Relaxed structures: La2Y2O

One point defect at a time was put into La2Y2O: O vacancy; Y-on-La antisite; Y interstitial. The perfect cell has 30 atoms. Its lattice was held, and the atoms relaxed.

La2Y2O (P4/mmm), relaxed in r2SCAN:
{"group": "P4/mmm", "cell": {"a": 5.406, "c": 4.618}, "sites": [["La", "2e", 0, 0.5, 0.5], ["O", "1b", 0, 0, 0.5], ["Y", "1a", 0, 0, 0], ["Y", "1c", 0.5, 0.5, 0]]}

La2Y2O (P4/mmm), relaxed in r2SCAN+rVV10:
{"group": "P4/mmm", "cell": {"a": 5.364, "c": 4.613}, "sites": [["La", "2e", 0, 0.5, 0.5], ["O", "1b", 0, 0, 0.5], ["Y", "1a", 0, 0, 0], ["Y", "1c", 0.5, 0.5, 0]]}

A neutral O vacancy in La2Y2O (P4/mmm), 30-atom cell, relaxed in r2SCAN:
{"group": "I4/mmm", "cell": {"a": 7.646, "c": 27.707}, "sites": [["La", "8h", 0.2369, 0.2369, 0.5], ["La", "16m", 0.2494, 0.2494, 0.3326], ["O", "2b", 0, 0, 0.5], ["O", "4e", 0, 0, 0.1673], ["O", "4e", 0, 0, 0.3327], ["Y", "4d", 0, 0.5, 0.25], ["Y", "4e", 0, 0, 0.0869], ["Y", "4e", 0, 0, 0.2499], ["Y", "4e", 0, 0, 0.415], ["Y", "8g", 0, 0.5, 0.0824]]}

A neutral O vacancy in La2Y2O (P4/mmm), 30-atom cell, relaxed in PBEsol:
{"group": "I4/mmm", "cell": {"a": 7.414, "c": 27.752}, "sites": [["La", "8h", 0.2401, 0.2401, 0.5], ["La", "16m", 0.2494, 0.2494, 0.3327], ["O", "2b", 0, 0, 0.5], ["O", "4e", 0, 0, 0.1677], ["O", "4e", 0, 0, 0.3329], ["Y", "4d", 0, 0.5, 0.25], ["Y", "4e", 0, 0, 0.0869], ["Y", "4e", 0, 0, 0.2501], ["Y", "4e", 0, 0, 0.4154], ["Y", "8g", 0, 0.5, 0.0829]]}

A neutral O vacancy in La2Y2O (P4/mmm), 30-atom cell, relaxed in r2SCAN+rVV10:
{"group": "I4/mmm", "cell": {"a": 7.586, "c": 27.679}, "sites": [["La", "8h", 0.238, 0.238, 0.5], ["La", "16m", 0.2494, 0.2494, 0.3326], ["O", "2b", 0, 0, 0.5], ["O", "4e", 0, 0, 0.1673], ["O", "4e", 0, 0, 0.3328], ["Y", "4d", 0, 0.5, 0.25], ["Y", "4e", 0, 0, 0.0867], ["Y", "4e", 0, 0, 0.2499], ["Y", "4e", 0, 0, 0.4152], ["Y", "8g", 0, 0.5, 0.0824]]}

A neutral Y-on-La antisite in La2Y2O (P4/mmm), 30-atom cell, relaxed in r2SCAN:
{"group": "Fmmm", "cell": {"a": 10.813, "b": 10.813, "c": 27.707}, "sites": [["La", "4b", 0, 0, 0.5], ["La", "8e", 0.25, 0.25, 0], ["La", "8i", 0, 0, 0.1655], ["La", "8i", 0, 0, 0.3329], ["La", "16j", 0.25, 0.25, 0.1667], ["O", "8g", 0.2309, 0, 0], ["O", "16n", 0.2491, 0, 0.1666], ["Y", "4a", 0, 0, 0], ["Y", "8c", 0, 0.25, 0.25], ["Y", "8d", 0.25, 0, 0.25], ["Y", "16m", 0, 0.246, 0.4166], ["Y", "16n", 0.2471, 0, 0.0832]]}

A neutral Y-on-La antisite in La2Y2O (P4/mmm), 30-atom cell, relaxed in PBEsol:
{"group": "Fmmm", "cell": {"a": 10.485, "b": 10.485, "c": 27.752}, "sites": [["La", "4b", 0, 0, 0.5], ["La", "8e", 0.25, 0.25, 0], ["La", "8i", 0, 0, 0.1661], ["La", "8i", 0, 0, 0.3332], ["La", "16j", 0.25, 0.25, 0.1666], ["O", "8g", 0.2366, 0, 0], ["O", "16n", 0.2499, 0, 0.1666], ["Y", "4a", 0, 0, 0], ["Y", "8c", 0, 0.25, 0.25], ["Y", "8d", 0.25, 0, 0.25], ["Y", "16m", 0, 0.2476, 0.4167], ["Y", "16n", 0.2476, 0, 0.0831]]}

A neutral Y-on-La antisite in La2Y2O (P4/mmm), 30-atom cell, relaxed in r2SCAN+rVV10:
{"group": "Fmmm", "cell": {"a": 10.729, "b": 10.729, "c": 27.679}, "sites": [["La", "4b", 0, 0, 0.5], ["La", "8e", 0.25, 0.25, 0], ["La", "8i", 0, 0, 0.1656], ["La", "8i", 0, 0, 0.3329], ["La", "16j", 0.25, 0.25, 0.1667], ["O", "8g", 0.232, 0, 0], ["O", "16n", 0.2492, 0, 0.1666], ["Y", "4a", 0, 0, 0], ["Y", "8c", 0, 0.25, 0.25], ["Y", "8d", 0.25, 0, 0.25], ["Y", "16m", 0, 0.2461, 0.4166], ["Y", "16n", 0.2473, 0, 0.0832]]}

A neutral Y interstitial in La2Y2O (P4/mmm), 30-atom cell, relaxed in r2SCAN:
{"group": "Imm2", "cell": {"a": 7.646, "b": 27.707, "c": 7.646}, "sites": [["La", "4c", 0.2294, 0, 0.2724], ["La", "4c", 0.2342, 0, 0.7359], ["La", "8e", 0.2417, 0.1687, 0.2587], ["La", "8e", 0.2423, 0.1685, 0.7427], ["O", "2a", 0, 0, 0.0021], ["O", "2b", 0, 0.5, 0.0062], ["O", "4d", 0, 0.1671, 0.0011], ["O", "4d", 0, 0.3329, 0.0001], ["Y", "2b", 0, 0.5, 0.5127], ["Y", "4d", 0, 0.0838, 0.003], ["Y", "4d", 0, 0.0847, 0.5026], ["Y", "4d", 0, 0.25, 0.0005], ["Y", "4d", 0, 0.254, 0.5006], ["Y", "4d", 0, 0.3967, 0.4992], ["Y", "4d", 0, 0.4162, 0.999]]}
